Monoclinic CsKTlGaPb2 from first principles

This crystal was modelled from CsKIn2Pb2 (P4mm) by replacing In by Ga, then making a 2 + 2 superlattice of Ga and Tl (100) planes (on the ordered crystal's own axes).

r2SCAN: meta-GGA DFT (VASP), gave the structure
PBEsol: plane-wave DFT (VASP), relaxed for itself
PET-OMat-S: machine-learned potential, relaxed for itself

Computing times, on virtual CPUs of a shared AMD EPYC server
Method | k-points | One run
r2SCAN (VASP) | 5×3×3 | not given
r2SCAN (GPAW) | 5×3×3 | 18 min on 8 CPUs
PBEsol (VASP) | 5×3×3 | not given
r2SCAN+D3(BJ) (VASP) | 5×3×3 | not given
HSE06 (VASP) | 3×2×2 | not given
PET-OMat-S | n/a | under 1 s on 1 CPU
One run is the wall time to compute the 12-atom cell from scratch, at fixed geometry with those k-points, plus any analysis of its bands, orbitals and charges, which differs between methods.

Property | Method and value
Formation energy (eV/atom) | r2SCAN gives −0.215, PBEsol gives −0.143, PET-OMat-S gives −0.137
Volume per atom (Å³) | r2SCAN gives 37.75, PBEsol gives 36.06, PET-OMat-S gives 39.00
Bulk modulus (GPa) | PET-OMat-S gives 14

It has no band gap in r2SCAN. OFR2 in the program VASP has no result, as it failed a test of convergence.

At 0 K, PET-OMat-S finds no imaginary vibration in a supercell of 24 atoms.

data_CsKTlGaPb2
_symmetry_space_group_name_H-M 'Pm'
_symmetry_Int_Tables_number 6
_cell_length_a 9.301
_cell_length_b 4.912
_cell_length_c 9.915
_cell_angle_alpha 90
_cell_angle_beta 90.07
_cell_angle_gamma 90
loop_
_atom_site_label
_atom_site_fract_x
_atom_site_fract_y
_atom_site_fract_z
K1 0.65 0.5 0.7535
K2 0.6473 0.5 0.2463
Tl1 0.3575 0 0.7515
Ga1 0.3528 0 0.2469
Ga2 0.3552 0.5 0.0008
Tl2 0.3472 0.5 0.4998
Cs1 0.9927 0 0.0063
Cs2 0.0081 0 0.4947
Pb1 0.5467 0 0.012
Pb2 0.5578 0 0.4868
Pb3 0.1538 0.5 0.7656
Pb4 0.1678 0.5 0.2358